Tetragonal Ca2BiNbO6 from first principles

This crystal was modelled from Ca2SbVO6 (I4/m; itself made from SrTiO3 by substitution) by replacing Sb by Bi, then replacing V by Nb.

PBE: plane-wave DFT (VASP), gave the structure
MACE-MPA-0: machine-learned potential, relaxed for itself

Computing times, on virtual CPUs of a shared server
Method | k-points | One run
PBE (VASP) | 6×6×6 | 4.6 min on 1 CPU
MACE-MPA-0 | n/a | under 1 s on 1 CPU
One run is the wall time to compute the 10-atom cell from scratch, at fixed geometry with those k-points, plus any analysis of its bands, orbitals and charges, which differs between methods.

A machine-learned potential finds that this structure, once disturbed, distorts and gains at least 137 meV per atom. Spin-orbit coupling is left out of the properties listed below, though the crystal holds Bi.

Property | Method and value
Band gap (eV) | PBE gives 2.10
Formation energy (eV/atom) | PBE gives −2.402
Volume per atom (Å³) | PBE gives 14.40, MACE-MPA-0 gives 14.64
Harmonic-mean electron mass (m_e) | PBE gives 0.617
Harmonic-mean hole mass (m_e) | PBE gives 0.46

In PBE the gap is direct; the valence edge is mainly O p and Bi s; the conduction edge is mainly Nb d.

At 0 K, MACE-MPA-0 finds it unstable, with imaginary vibration at the zone centre (down to 190i cm⁻¹).

Tetragonal, I4/m (No. 87), with a = 5.830 Å, c = 8.471 Å
O 8h (0.186, 0.358, 0), 4e (0, 0, 0.267)
Ca 4d (0, 1/2, 1/4)
Nb 2b (0, 0, 1/2)
Bi 2a (0, 0, 0)

Ca has 8 O at 2.52 to 2.92 Å; Nb has 6 O at 1.97 to 2.01 Å; Bi has 6 O at 2.26 to 2.35 Å.